Relaxed structures: B12GeC2

In B12GeC2, one B atom in 24 (site 2 of 8) was replaced by Si, Zn or Hg. All runs used one cell of 30 atoms, in which the atoms and the lattice relaxed.

Si substituting for B (site 2 of 8) in B12GeC2 (Cm), 1 in 24, spin-polarized, relaxed in PBEsol (GPAW):
30
Lattice="0.1234 -5.7457 0.0618 -3.2917 2.9008 3.7427 -4.8484 0.1829 -7.6937" pbc="T T T"
B -4.531 0.22 -5.51
B -6.023 -0.722 -5.179
B -6.081 1.132 -5.209
C -3.69 -2.6 -4.722
B -4.477 -3.951 -4.381
B -4.518 -1.29 -4.425
B -6.869 0.207 -3.939
Ge -3.111 0.346 -3.935
B -6.079 -1.288 -3.491
B -6.072 1.727 -3.462
C -6.851 -2.677 -3.113
B -4.564 1.246 -2.573
B -6.149 0.296 -2.358
Si -4.479 -0.873 -2.312
B -1.955 -2.903 -1.613
B -3.511 -3.758 -1.263
B -3.388 -2.007 -1.167
C -1.26 0.03 -0.868
B -2.016 -4.403 -0.492
B -1.982 -1.334 -0.447
B -5.655 -0.147 -0.339
B -4.31 -2.879 0.021
Ge -0.694 -2.881 0.098
B -3.644 1.357 0.412
B -3.5 -1.366 0.507
C -4.472 -0.033 0.692
B -2.027 -3.874 1.373
B -2.029 -1.862 1.364
B -3.52 -2.87 1.566
B -3.197 -2.841 3.729

Zn substituting for B (site 2 of 8) in B12GeC2 (Cm), 1 in 24, relaxed in PBEsol (GPAW):
30
Lattice="0.1411 -5.7662 0.1009 -3.2888 2.8947 3.752 -4.8104 0.2514 -7.7335" pbc="T T T"
B -4.482 0.269 -5.552
B -6.004 -0.638 -5.223
B -6.016 1.207 -5.238
C -3.643 -2.535 -4.752
B -4.526 -1.25 -4.497
B -4.363 -3.924 -4.353
B -6.822 0.279 -3.96
Ge -3.144 0.279 -3.894
B -6.057 -1.222 -3.539
B -6.004 1.795 -3.475
C -6.771 -2.634 -3.1
B -4.537 1.32 -2.61
B -6.083 0.349 -2.394
Zn -4.425 -0.883 -2.263
B -1.936 -2.922 -1.578
B -3.457 -3.793 -1.217
B -3.378 -2.063 -1.143
C -1.242 0.023 -0.861
B -1.981 -4.431 -0.445
B -1.983 -1.341 -0.447
B -5.626 0.053 -0.314
B -4.305 -2.896 0.041
Ge -0.68 -2.874 0.117
B -3.635 1.355 0.418
B -3.507 -1.384 0.515
C -4.471 -0.049 0.716
B -2 -3.878 1.411
B -2.034 -1.874 1.377
B -3.514 -2.892 1.6
B -3.159 -2.866 3.798

Hg substituting for B (site 2 of 8) in B12GeC2 (Cm), 1 in 24, relaxed in PBEsol (GPAW):
30
Lattice="0.1892 -5.7893 0.1553 -3.2671 2.8968 3.7716 -4.8794 0.3626 -7.9404" pbc="T T T"
B -4.516 0.381 -5.754
B -6.019 -0.535 -5.41
B -6.061 1.318 -5.441
C -3.613 -2.428 -4.909
B -4.529 -1.147 -4.697
B -4.351 -3.804 -4.486
B -6.849 0.39 -4.142
Ge -3.15 0.421 -4.1
B -6.096 -1.118 -3.754
B -6.046 1.931 -3.67
C -6.779 -2.525 -3.255
B -4.589 1.485 -2.762
B -6.146 0.521 -2.583
Hg -4.42 -0.846 -2.242
B -1.907 -2.949 -1.545
B -3.45 -3.806 -1.213
B -3.322 -2.089 -1.072
C -1.258 0.02 -0.871
B -1.964 -4.462 -0.421
B -1.944 -1.357 -0.393
B -5.629 0.01 -0.336
B -4.272 -2.926 0.096
Ge -0.655 -2.9 0.143
B -3.656 1.343 0.411
B -3.482 -1.402 0.575
C -4.477 -0.064 0.753
B -1.997 -1.882 1.414
B -1.949 -3.911 1.459
B -3.472 -2.923 1.652
B -3.098 -2.877 3.845
